Trigonal SnGe3Te4 from first principles

The starting structure is that of GeTe (Fm-3m), with 1/4 of the Ge replaced by Sn in one ordered arrangement.

VASP relaxed the cell in PBEsol, with PBE PAW potentials (Ge_d, Sn_d, Te), a 500 eV cutoff, Gaussian smearing of 0.02 eV. A copy was also relaxed with the machine-learned potential PET-OMat-S.

Computing times, on virtual CPUs of a shared server
Method | k-points | One run
PBEsol (VASP) | 7×7×7 | 3.7 min on 1 CPU
r2SCAN (VASP) | 7×7×7 | 6.3 min on 1 CPU
PET-OMat-S | n/a | under 1 s on 1 CPU
One run is the wall time to compute the 8-atom cell from scratch, at fixed geometry with those k-points, plus any analysis of its bands, orbitals and charges, which differs between methods.

A machine-learned potential finds that this structure, once disturbed, distorts and gains at least 18 meV per atom. Spin-orbit coupling is left out of the properties listed below, though the crystal holds Te.

The crystal is trigonal (R-3m). Its primitive cell in fractional coordinates:
a, b, c = 4.237, 4.237, 14.112 Å; α, β, γ = 98.63°, 90°, 120°
Ge 0 0 0
Ge 0.253 0.5061 0.7591
Ge 0.747 0.4939 0.2409
Sn 0.5 0 0.5
Te 0.6265 0.253 0.8795
Te 0.8798 0.7595 0.6393
Te 0.1202 0.2405 0.3607
Te 0.3735 0.747 0.1205

Sn has 6 Te at 3.12 Å; Ge has 6 Te at 2.96 Å.

Property | PBEsol | PET-OMat-S
Band gap (eV) | 0.07 | n/a
Formation energy (eV/atom) | −0.134 | −0.129
Volume per atom (Å³) | 27.01 | 28.45
Bulk modulus (GPa) | 53 | 41
Shear modulus (GPa) | 39 | 27
Debye temperature from elasticity (K) | 269 | 224
Highest TO phonon at Γ (cm⁻¹) | 159 | 158

The PBEsol gap is so narrow that the bands may be crossed or inverted.

The polar vibrations of monochalcogenides of Ge, Sn or Pb are sensitive to the pseudopotential, the basis and, with a narrow gap or none, the k-mesh. Under one functional, two programs can differ on them by tens of cm⁻¹, and even on whether the cell is stable, so a difference between methods needn't come from the functional. At 0 K, PBEsol finds it unstable, with imaginary vibration at the zone centre (down to 62i cm⁻¹).